Relaxed structures: TaNbMoP3

One point defect at a time was put into TaNbMoP3: P vacancy (next to 2 Mo, 1 Nb and 3 Ta); Mo vacancy; Mo-on-Ta antisite. The perfect cell has 36 atoms. Its lattice was held, and the atoms relaxed.

A neutral P vacancy (next to 2 Mo, 1 Nb and 3 Ta) in TaNbMoP3 (Cm), 36-atom cell, relaxed in r2SCAN:
35
Lattice="3.0105 4.9436 6.4604 3.0105 -4.9436 6.4604 8.6851 0 0.0179" pbc="T T T"
P 6.174 0 0.36
Nb 2.411 0 2.12
P 4.282 -1.626 2.527
P 8.664 0 2.501
P 4.282 1.626 2.527
Ta 4.902 -3.29 4.33
Ta 9.241 -1.609 4.293
Ta 4.877 0 4.346
Ta 9.241 1.609 4.293
Ta 4.902 3.29 4.33
P 2.434 -3.242 4.699
P 6.778 -1.635 4.701
P 6.778 1.635 4.701
P 2.434 3.242 4.699
Mo 7.354 -3.278 6.47
Mo 3.039 -1.67 6.492
Mo 7.34 0 6.47
Mo 3.039 1.67 6.492
Mo 7.354 3.278 6.47
P 4.844 -3.3 6.823
P 9.223 -1.622 6.791
P 4.767 0 6.796
P 9.223 1.622 6.791
P 4.844 3.3 6.823
Nb 9.794 -3.295 8.616
Nb 5.477 -1.634 8.611
Nb 9.827 0 8.619
Nb 5.477 1.634 8.611
Nb 9.794 3.295 8.616
P 11.673 -1.662 8.98
P 7.336 0 8.967
P 11.673 1.662 8.98
Ta 12.272 0 10.785
P 9.801 0 11.175
Mo 14.69 0 12.918

A neutral P vacancy (next to 2 Mo, 1 Nb and 3 Ta) in TaNbMoP3 (Cm), 36-atom cell, relaxed in PBEsol:
35
Lattice="3.0272 4.8901 6.433 3.0272 -4.8901 6.433 8.6389 0 0.0618" pbc="T T T"
P 6.141 0 0.39
Nb 2.415 0 2.122
P 4.275 -1.61 2.525
P 8.628 0 2.522
P 4.275 1.61 2.525
Ta 4.899 -3.254 4.325
Ta 9.218 -1.586 4.314
Ta 4.857 0 4.341
Ta 9.218 1.586 4.314
Ta 4.899 3.254 4.325
P 2.443 -3.208 4.68
P 6.764 -1.611 4.701
P 6.764 1.611 4.701
P 2.443 3.208 4.68
Mo 7.346 -3.241 6.465
Mo 3.051 -1.644 6.462
Mo 7.333 0 6.47
Mo 3.051 1.644 6.462
Mo 7.346 3.241 6.465
P 4.851 -3.262 6.805
P 9.207 -1.605 6.797
P 4.789 0 6.784
P 9.207 1.605 6.797
P 4.851 3.262 6.805
Nb 9.788 -3.26 8.607
Nb 5.493 -1.617 8.582
Nb 9.82 0 8.615
Nb 5.493 1.617 8.582
Nb 9.788 3.26 8.607
P 7.343 0 8.945
P 11.657 -1.646 8.977
P 11.657 1.646 8.977
Ta 12.261 0 10.776
P 9.804 0 11.15
Mo 14.677 0 12.908

A neutral Mo vacancy in TaNbMoP3 (Cm), 36-atom cell, relaxed in r2SCAN:
35
Lattice="3.0105 4.9436 6.4604 3.0105 -4.9436 6.4604 8.6851 0 0.0179" pbc="T T T"
Mo 0.02 0 -0.001
P 6.21 0 0.357
Nb 2.459 0 2.16
P 4.304 -1.655 2.483
P 8.654 0 2.544
P 4.304 1.655 2.483
Ta 9.243 -1.681 4.332
Ta 4.906 0 4.346
Ta 9.243 1.681 4.332
P 2.443 -3.313 4.693
P 6.75 -1.629 4.727
P 2.401 0 4.705
P 6.75 1.629 4.727
P 2.443 3.313 4.693
Mo 7.355 -3.358 6.453
Mo 11.678 -1.67 6.482
Mo 11.678 1.67 6.482
Mo 7.355 3.358 6.453
P 4.863 -3.288 6.812
P 9.196 -1.64 6.84
P 4.795 0 6.774
P 9.196 1.64 6.84
P 4.863 3.288 6.812
Nb 9.807 -3.279 8.629
Nb 5.459 -1.646 8.621
Nb 9.797 0 8.586
Nb 5.459 1.646 8.621
Nb 9.807 3.279 8.629
P 11.662 -1.645 8.963
P 7.358 0 8.962
P 11.662 1.645 8.963
Ta 7.922 -1.632 10.771
Ta 12.251 0 10.783
Ta 7.922 1.632 10.771
P 9.794 0 11.136

A neutral Mo vacancy in TaNbMoP3 (Cm), 36-atom cell, relaxed in PBEsol:
35
Lattice="3.0272 4.8901 6.433 3.0272 -4.8901 6.433 8.6389 0 0.0618" pbc="T T T"
Mo 0.018 0 0.001
P 6.18 0 0.395
Nb 2.453 0 2.156
P 4.294 -1.638 2.484
P 4.294 1.638 2.484
P 8.616 0 2.564
Ta 4.891 0 4.33
Ta 9.213 -1.658 4.35
Ta 9.213 1.658 4.35
P 2.455 -3.274 4.676
P 6.741 -1.592 4.745
P 2.412 0 4.688
P 6.741 1.592 4.745
P 2.455 3.274 4.676
Mo 7.349 -3.315 6.448
Mo 7.349 3.315 6.448
Mo 11.647 -1.645 6.501
Mo 11.647 1.645 6.501
P 4.871 -3.25 6.791
P 9.163 -1.604 6.843
P 4.829 0 6.752
P 9.163 1.604 6.843
P 4.871 3.25 6.791
Nb 9.799 -3.241 8.623
Nb 5.477 -1.625 8.589
Nb 9.801 0 8.589
Nb 5.477 1.625 8.589
Nb 9.799 3.241 8.623
P 7.369 0 8.917
P 11.647 -1.628 8.961
P 11.647 1.628 8.961
Ta 7.936 -1.618 10.736
Ta 7.936 1.618 10.736
Ta 12.243 0 10.777
P 9.797 0 11.111

A neutral Mo-on-Ta antisite in TaNbMoP3 (Cm), 36-atom cell, relaxed in r2SCAN:
36
Lattice="3.0105 4.9436 6.4604 3.0105 -4.9436 6.4604 8.6851 0 0.0179" pbc="T T T"
P 6.171 0 0.36
Nb 6.789 -1.648 2.17
Nb 2.455 0 2.155
Nb 6.789 1.648 2.17
P 4.317 -1.636 2.518
P 8.655 0 2.508
P 4.317 1.636 2.518
Ta 4.907 -3.292 4.318
Ta 9.245 -1.639 4.332
Mo 4.911 0 4.313
Ta 9.245 1.639 4.332
Ta 4.907 3.292 4.318
P 2.434 -3.295 4.691
P 6.76 -1.635 4.7
P 2.46 0 4.691
P 6.76 1.635 4.7
P 2.434 3.295 4.691
Mo 7.346 -3.288 6.47
Mo 11.691 -1.648 6.472
Mo 7.351 0 6.463
Mo 11.691 1.648 6.472
Mo 7.346 3.288 6.47
P 4.841 -3.299 6.815
P 9.19 -1.648 6.827
P 4.844 0 6.78
P 9.19 1.648 6.827
P 4.841 3.299 6.815
Nb 5.467 -1.649 8.606
Nb 9.808 0 8.627
Nb 5.467 1.649 8.606
P 11.666 -1.653 8.971
P 7.322 0 8.963
P 11.666 1.653 8.971
Ta 12.254 0 10.786
P 9.784 0 11.169
Mo 14.7 0 12.932

A neutral Mo-on-Ta antisite in TaNbMoP3 (Cm), 36-atom cell, relaxed in PBEsol:
36
Lattice="3.0272 4.8901 6.433 3.0272 -4.8901 6.433 8.6389 0 0.0618" pbc="T T T"
P 6.141 0 0.391
Nb 6.766 -1.628 2.189
Nb 2.455 0 2.152
Nb 6.766 1.628 2.189
P 4.308 -1.618 2.522
P 8.623 0 2.533
P 4.308 1.618 2.522
Ta 4.9 -3.255 4.314
Ta 9.217 -1.621 4.349
Mo 4.905 0 4.308
Ta 9.217 1.621 4.349
Ta 4.9 3.255 4.314
P 2.443 -3.26 4.671
P 6.747 -1.617 4.702
P 2.471 0 4.671
P 6.747 1.617 4.702
P 2.443 3.26 4.671
Mo 7.339 -3.253 6.467
Mo 11.661 -1.631 6.49
Mo 7.344 0 6.461
Mo 11.661 1.631 6.49
Mo 7.339 3.253 6.467
P 4.851 -3.264 6.797
P 9.176 -1.63 6.831
P 4.853 0 6.762
P 9.176 1.63 6.831
P 4.851 3.264 6.797
Nb 5.483 -1.631 8.576
Nb 9.801 0 8.618
Nb 5.483 1.631 8.576
P 7.329 0 8.94
P 11.649 -1.635 8.967
P 11.649 1.635 8.967
Ta 12.242 0 10.776
P 9.787 0 11.144
Mo 14.686 0 12.923
